Relaxed structures: Sn2Ge4SeTe5

In Sn2Ge4SeTe5, every Ge atom was replaced by Zn or Cd. Each began in the structure of Sn2Ge4SeTe5, and the atoms and the lattice relaxed within its symmetry.

Sn2Ge4SeTe5 (P3m1), relaxed in r2SCAN (our DFT code):
{"group": "P3m1", "cell": {"a": 4.238, "c": 22.314}, "sites": [["Ge", "1a", 0, 0, 0.8248], ["Ge", "1b", "1/3", "2/3", 0.5013], ["Ge", "1b", "1/3", "2/3", 0.9876], ["Ge", "1c", "2/3", "1/3", 0.6628], ["Se", "1a", 0, 0, 0.0807], ["Sn", "1a", 0, 0, 0.3276], ["Sn", "1c", "2/3", "1/3", 0.1437], ["Te", "1a", 0, 0, 0.5985], ["Te", "1b", "1/3", "2/3", 0.252], ["Te", "1b", "1/3", "2/3", 0.7606], ["Te", "1c", "2/3", "1/3", 0.4371], ["Te", "1c", "2/3", "1/3", 0.9232]]}

Sn2Ge4SeTe5 (P3m1), relaxed in HISS (our DFT code):
{"group": "P3m1", "cell": {"a": 4.208, "c": 22.526}, "sites": [["Ge", "1a", 0, 0, 0.8243], ["Ge", "1b", "1/3", "2/3", 0.5006], ["Ge", "1b", "1/3", "2/3", 0.9871], ["Ge", "1c", "2/3", "1/3", 0.6622], ["Se", "1a", 0, 0, 0.0811], ["Sn", "1a", 0, 0, 0.3265], ["Sn", "1c", "2/3", "1/3", 0.1428], ["Te", "1a", 0, 0, 0.5993], ["Te", "1b", "1/3", "2/3", 0.2527], ["Te", "1b", "1/3", "2/3", 0.7614], ["Te", "1c", "2/3", "1/3", 0.4379], ["Te", "1c", "2/3", "1/3", 0.924]]}

Sn2Ge4SeTe5 (P3m1), relaxed in rev-vdW-DF2 (CP2K):
{"group": "P3m1", "cell": {"a": 4.311, "c": 22.2}, "sites": [["Ge", "1a", 0, 0, 0.8272], ["Ge", "1b", "1/3", "2/3", 0.5023], ["Ge", "1b", "1/3", "2/3", 0.9904], ["Ge", "1c", "2/3", "1/3", 0.6646], ["Se", "1a", 0, 0, 0.0775], ["Sn", "1a", 0, 0, 0.3284], ["Sn", "1c", "2/3", "1/3", 0.1436], ["Te", "1a", 0, 0, 0.5974], ["Te", "1b", "1/3", "2/3", 0.2501], ["Te", "1b", "1/3", "2/3", 0.76], ["Te", "1c", "2/3", "1/3", 0.4354], ["Te", "1c", "2/3", "1/3", 0.923]]}

Sn2Zn4SeTe5 (P3m1), unstable to distortion according to a learned potential, relaxed in r2SCAN (our DFT code):
{"group": "P3m1", "cell": {"a": 4.145, "c": 20.487}, "sites": [["Se", "1a", 0, 0, 0.0614], ["Sn", "1a", 0, 0, 0.3414], ["Sn", "1c", "2/3", "1/3", 0.1444], ["Te", "1a", 0, 0, 0.5911], ["Te", "1b", "1/3", "2/3", 0.245], ["Te", "1b", "1/3", "2/3", 0.7527], ["Te", "1c", "2/3", "1/3", 0.4347], ["Te", "1c", "2/3", "1/3", 0.9138], ["Zn", "1a", 0, 0, 0.831], ["Zn", "1b", "1/3", "2/3", 0.5204], ["Zn", "1b", "1/3", "2/3", 0.9863], ["Zn", "1c", "2/3", "1/3", 0.6778]]}

Sn2Cd4SeTe5 (P3m1), unstable to distortion according to a learned potential, relaxed in r2SCAN (our DFT code):
{"group": "P3m1", "cell": {"a": 4.328, "c": 21.112}, "sites": [["Cd", "1a", 0, 0, 0.8354], ["Cd", "1b", "1/3", "2/3", 0.5085], ["Cd", "1b", "1/3", "2/3", 0.9986], ["Cd", "1c", "2/3", "1/3", 0.6724], ["Se", "1a", 0, 0, 0.0735], ["Sn", "1a", 0, 0, 0.3343], ["Sn", "1c", "2/3", "1/3", 0.1514], ["Te", "1a", 0, 0, 0.5866], ["Te", "1b", "1/3", "2/3", 0.2436], ["Te", "1b", "1/3", "2/3", 0.7533], ["Te", "1c", "2/3", "1/3", 0.4228], ["Te", "1c", "2/3", "1/3", 0.9197]]}

Sn2Cd4SeTe5 (P3m1), unstable to distortion according to a learned potential, relaxed in HISS (our DFT code):
{"group": "P3m1", "cell": {"a": 4.314, "c": 21.024}, "sites": [["Cd", "1a", 0, 0, 0.8363], ["Cd", "1b", "1/3", "2/3", 0.0002], ["Cd", "1b", "1/3", "2/3", 0.5077], ["Cd", "1c", "2/3", "1/3", 0.6722], ["Se", "1a", 0, 0, 0.0725], ["Sn", "1a", 0, 0, 0.3342], ["Sn", "1c", "2/3", "1/3", 0.1524], ["Te", "1a", 0, 0, 0.5866], ["Te", "1b", "1/3", "2/3", 0.243], ["Te", "1b", "1/3", "2/3", 0.7529], ["Te", "1c", "2/3", "1/3", 0.423], ["Te", "1c", "2/3", "1/3", 0.919]]}

Sn2Cd4SeTe5 (P3m1), unstable to distortion according to a learned potential, relaxed in rev-vdW-DF2 (CP2K):
{"group": "P3m1", "cell": {"a": 4.379, "c": 21.316}, "sites": [["Cd", "1a", 0, 0, 0.8352], ["Cd", "1b", "1/3", "2/3", 0.5091], ["Cd", "1b", "1/3", "2/3", 0.9982], ["Cd", "1c", "2/3", "1/3", 0.6726], ["Se", "1a", 0, 0, 0.072], ["Sn", "1a", 0, 0, 0.3349], ["Sn", "1c", "2/3", "1/3", 0.1503], ["Te", "1a", 0, 0, 0.5869], ["Te", "1b", "1/3", "2/3", 0.2436], ["Te", "1b", "1/3", "2/3", 0.7533], ["Te", "1c", "2/3", "1/3", 0.4243], ["Te", "1c", "2/3", "1/3", 0.9194]]}

Sn2Cd4SeTe5 (P3m1), held on the lattice of Sn2Ge4SeTe5, relaxed in PBEsol (our DFT code):
{"group": "P3m1", "cell": {"a": 4.205, "c": 21.342}, "sites": [["Cd", "1a", 0, 0, 0.835], ["Cd", "1b", "1/3", "2/3", 0.5092], ["Cd", "1b", "1/3", "2/3", 0.9978], ["Cd", "1c", "2/3", "1/3", 0.6726], ["Se", "1a", 0, 0, 0.0726], ["Sn", "1a", 0, 0, 0.3349], ["Sn", "1c", "2/3", "1/3", 0.1508], ["Te", "1a", 0, 0, 0.5869], ["Te", "1b", "1/3", "2/3", 0.244], ["Te", "1b", "1/3", "2/3", 0.7532], ["Te", "1c", "2/3", "1/3", 0.4237], ["Te", "1c", "2/3", "1/3", 0.9191]]}

Sn2Cd4SeTe5 (P3m1), held on the lattice of Sn2Ge4SeTe5, relaxed in r2SCAN (our DFT code):
{"group": "P3m1", "cell": {"a": 4.234, "c": 22.487}, "sites": [["Cd", "1a", 0, 0, 0.8351], ["Cd", "1b", "1/3", "2/3", 0.5097], ["Cd", "1b", "1/3", "2/3", 0.9977], ["Cd", "1c", "2/3", "1/3", 0.6728], ["Se", "1a", 0, 0, 0.0728], ["Sn", "1a", 0, 0, 0.3351], ["Sn", "1c", "2/3", "1/3", 0.1521], ["Te", "1a", 0, 0, 0.5867], ["Te", "1b", "1/3", "2/3", 0.2438], ["Te", "1b", "1/3", "2/3", 0.7528], ["Te", "1c", "2/3", "1/3", 0.4228], ["Te", "1c", "2/3", "1/3", 0.9186]]}

Sn2Cd4SeTe5 (P3m1), held on the lattice of Sn2Ge4SeTe5, relaxed in HISS (our DFT code):
{"group": "P3m1", "cell": {"a": 4.205, "c": 22.636}, "sites": [["Cd", "1a", 0, 0, 0.8413], ["Cd", "1b", "1/3", "2/3", 0.0041], ["Cd", "1b", "1/3", "2/3", 0.5144], ["Cd", "1c", "2/3", "1/3", 0.6783], ["Se", "1a", 0, 0, 0.0657], ["Sn", "1a", 0, 0, 0.3375], ["Sn", "1c", "2/3", "1/3", 0.1549], ["Te", "1a", 0, 0, 0.5838], ["Te", "1b", "1/3", "2/3", 0.2375], ["Te", "1b", "1/3", "2/3", 0.7493], ["Te", "1c", "2/3", "1/3", 0.4193], ["Te", "1c", "2/3", "1/3", 0.9139]]}

Sn2Cd4SeTe5 (P3m1), held on the lattice of Sn2Ge4SeTe5, relaxed in rev-vdW-DF2 (CP2K):
{"group": "P3m1", "cell": {"a": 4.308, "c": 22.338}, "sites": [["Cd", "1a", 0, 0, 0.8347], ["Cd", "1b", "1/3", "2/3", 0.5094], ["Cd", "1b", "1/3", "2/3", 0.9975], ["Cd", "1c", "2/3", "1/3", 0.6724], ["Se", "1a", 0, 0, 0.0719], ["Sn", "1a", 0, 0, 0.3353], ["Sn", "1c", "2/3", "1/3", 0.1508], ["Te", "1a", 0, 0, 0.5871], ["Te", "1b", "1/3", "2/3", 0.2444], ["Te", "1b", "1/3", "2/3", 0.7531], ["Te", "1c", "2/3", "1/3", 0.4245], ["Te", "1c", "2/3", "1/3", 0.9188]]}
